Relaxed structures: Pt4Pd3

One point defect at a time was put into Pt4Pd3: Pd vacancy (next to 2 Pd and 10 Pt); Pd vacancy (next to 6 Pd and 6 Pt); Pt vacancy (next to 5 Pd and 7 Pt). The perfect cell has 35 atoms. Its lattice was held, and the atoms relaxed.

A neutral Pd vacancy (next to 2 Pd and 10 Pt) in Pt4Pd3 (Immm), 35-atom cell, relaxed in r2SCAN:
{"group": "C2/m", "cell": {"a": 9.17, "b": 19.447, "c": 6.781, "beta": 119.06}, "sites": [["Pd", "4g", 0, 0.2854, 0], ["Pd", "4i", 0.0977, 0.5, 0.3959], ["Pd", "4i", 0.1944, 0, 0.8052], ["Pd", "8j", 0.099, 0.2136, 0.3991], ["Pd", "8j", 0.2015, 0.2875, 0.8006], ["Pt", "4g", 0, 0.1372, 0], ["Pt", "4g", 0, 0.4282, 0], ["Pt", "8j", 0.0995, 0.0703, 0.3986], ["Pt", "8j", 0.1011, 0.3577, 0.4006], ["Pt", "8j", 0.1999, 0.143, 0.8018], ["Pt", "8j", 0.2061, 0.4302, 0.8016]]}

A neutral Pd vacancy (next to 2 Pd and 10 Pt) in Pt4Pd3 (Immm), 35-atom cell, relaxed in PBEsol:
{"group": "C2/m", "cell": {"a": 9.122, "b": 19.304, "c": 6.742, "beta": 119.26}, "sites": [["Pd", "4g", 0, 0.2855, 0], ["Pd", "4i", 0.0985, 0.5, 0.3974], ["Pd", "4i", 0.1951, 0, 0.8046], ["Pd", "8j", 0.0993, 0.2137, 0.3993], ["Pd", "8j", 0.2012, 0.2871, 0.8006], ["Pt", "4g", 0, 0.1381, 0], ["Pt", "4g", 0, 0.4284, 0], ["Pt", "8j", 0.0992, 0.0703, 0.3978], ["Pt", "8j", 0.1009, 0.3575, 0.4007], ["Pt", "8j", 0.1997, 0.1429, 0.8015], ["Pt", "8j", 0.2055, 0.43, 0.8017]]}

A neutral Pd vacancy (next to 6 Pd and 6 Pt) in Pt4Pd3 (Immm), 35-atom cell, relaxed in r2SCAN:
34
Lattice="5.5204 -3.9384 0 2.7602 7.8769 0 4.1403 1.9692 9.7237" pbc="T T T"
Pd 5.52 -3.923 0
Pd 2.76 -0.016 0
Pt 4.14 -1.969 1.407
Pt 1.383 1.976 1.419
Pt 4.142 1.967 1.397
Pt 6.899 1.972 1.397
Pt 4.138 5.901 1.419
Pt 2.759 0.007 2.8
Pt 5.525 0.004 2.785
Pt 2.76 3.938 2.816
Pt 5.516 3.935 2.785
Pt 8.282 3.931 2.8
Pd 6.931 -1.921 4.193
Pd 6.91 1.946 4.188
Pd 4.131 1.993 4.188
Pd 4.109 5.86 4.193
Pd 6.901 5.908 4.179
Pd 5.567 0.01 5.572
Pd 5.474 3.929 5.572
Pd 8.287 3.952 5.563
Pd 5.514 7.863 5.563
Pt 6.909 1.946 6.92
Pt 9.626 1.927 6.907
Pt 4.132 1.992 6.92
Pt 6.901 5.908 6.947
Pt 9.696 5.949 6.907
Pt 8.281 0 8.227
Pt 5.517 3.94 8.329
Pt 8.281 3.921 8.311
Pt 11.041 3.956 8.311
Pt 8.284 7.875 8.329
Pd 9.653 1.958 9.702
Pd 6.901 5.908 9.719
Pd 9.668 5.919 9.702

A neutral Pd vacancy (next to 6 Pd and 6 Pt) in Pt4Pd3 (Immm), 35-atom cell, relaxed in PBEsol:
34
Lattice="5.4959 -3.9045 0 2.7479 7.8091 0 4.1219 1.9523 9.6519" pbc="T T T"
Pt 4.122 -1.952 1.393
Pt 1.374 1.958 1.404
Pt 4.122 1.952 1.389
Pt 6.87 1.953 1.389
Pt 4.121 5.851 1.404
Pt 2.747 0.008 2.779
Pt 5.502 0.003 2.769
Pt 2.748 3.905 2.799
Pt 5.49 3.901 2.769
Pt 8.245 3.897 2.779
Pd 6.87 5.857 4.145
Pd 6.897 -1.91 4.162
Pd 6.88 1.929 4.159
Pd 4.112 1.976 4.159
Pd 4.095 5.815 4.162
Pd 5.537 0.008 5.527
Pd 5.455 3.897 5.527
Pd 8.251 3.913 5.52
Pd 5.489 7.801 5.52
Pt 6.879 1.93 6.867
Pt 9.587 1.915 6.858
Pt 4.112 1.975 6.867
Pt 6.87 5.857 6.889
Pt 9.649 5.894 6.858
Pt 8.244 0 8.181
Pt 5.489 3.906 8.264
Pt 8.243 3.891 8.252
Pt 10.992 3.918 8.252
Pt 8.25 7.808 8.264
Pd 9.617 -1.942 9.649
Pd 6.87 1.942 9.649
Pd 9.612 1.945 9.635
Pd 6.87 5.857 9.646
Pd 9.624 5.865 9.635

A neutral Pt vacancy (next to 5 Pd and 7 Pt) in Pt4Pd3 (Immm), 35-atom cell, relaxed in r2SCAN:
34
Lattice="5.5204 -3.9384 0 2.7602 7.8769 0 4.1403 1.9692 9.7237" pbc="T T T"
Pt 4.14 -1.969 1.383
Pt 4.146 1.945 1.371
Pt 1.382 1.963 1.391
Pt 6.895 1.994 1.371
Pt 4.138 5.913 1.391
Pt 2.757 -0.002 2.785
Pt 5.52 -0.006 2.757
Pt 2.76 3.938 2.764
Pt 5.521 3.945 2.757
Pt 8.284 3.94 2.785
Pd 6.902 -1.956 4.182
Pd 4.138 1.981 4.157
Pd 6.903 1.958 4.157
Pd 4.139 5.895 4.182
Pd 6.901 5.908 4.187
Pd 5.521 0.004 5.554
Pd 8.281 0 5.633
Pd 5.52 3.934 5.554
Pd 8.284 3.909 5.588
Pd 5.517 7.906 5.588
Pt 6.915 1.929 6.971
Pt 9.634 1.903 6.981
Pt 4.125 2.01 6.971
Pt 6.901 5.908 6.951
Pt 9.688 5.974 6.981
Pt 5.519 3.918 8.308
Pt 8.314 3.933 8.331
Pt 11.008 3.943 8.331
Pt 8.282 7.898 8.308
Pd 9.649 -1.92 9.697
Pd 6.913 1.92 9.697
Pd 9.639 1.887 9.689
Pd 6.901 5.908 9.709
Pd 9.683 5.99 9.689

A neutral Pt vacancy (next to 5 Pd and 7 Pt) in Pt4Pd3 (Immm), 35-atom cell, relaxed in PBEsol:
34
Lattice="5.4959 -3.9045 0 2.7479 7.8091 0 4.1219 1.9523 9.6519" pbc="T T T"
Pt 4.122 -1.952 1.367
Pt 1.371 1.948 1.378
Pt 4.125 1.932 1.365
Pt 6.867 1.972 1.365
Pt 4.125 5.861 1.378
Pt 5.497 -0.005 2.743
Pt 2.748 3.905 2.748
Pt 5.495 3.909 2.743
Pt 2.746 -0.002 2.763
Pt 8.245 3.906 2.763
Pd 6.871 -1.943 4.149
Pd 6.872 1.944 4.132
Pd 4.12 1.961 4.132
Pd 4.121 5.847 4.149
Pd 6.87 5.857 4.153
Pd 5.499 0.004 5.517
Pd 5.493 3.901 5.517
Pd 8.246 3.882 5.541
Pd 5.493 7.832 5.541
Pd 8.244 0 5.582
Pt 6.885 1.915 6.917
Pt 9.591 1.893 6.924
Pt 4.107 1.989 6.917
Pt 6.87 5.857 6.898
Pt 9.645 5.916 6.924
Pt 5.489 3.888 8.251
Pt 8.27 3.898 8.267
Pt 10.965 3.911 8.267
Pt 8.251 7.826 8.251
Pd 9.605 -1.91 9.625
Pd 6.882 1.91 9.625
Pd 9.596 1.885 9.619
Pd 6.87 5.857 9.639
Pd 9.639 5.924 9.619
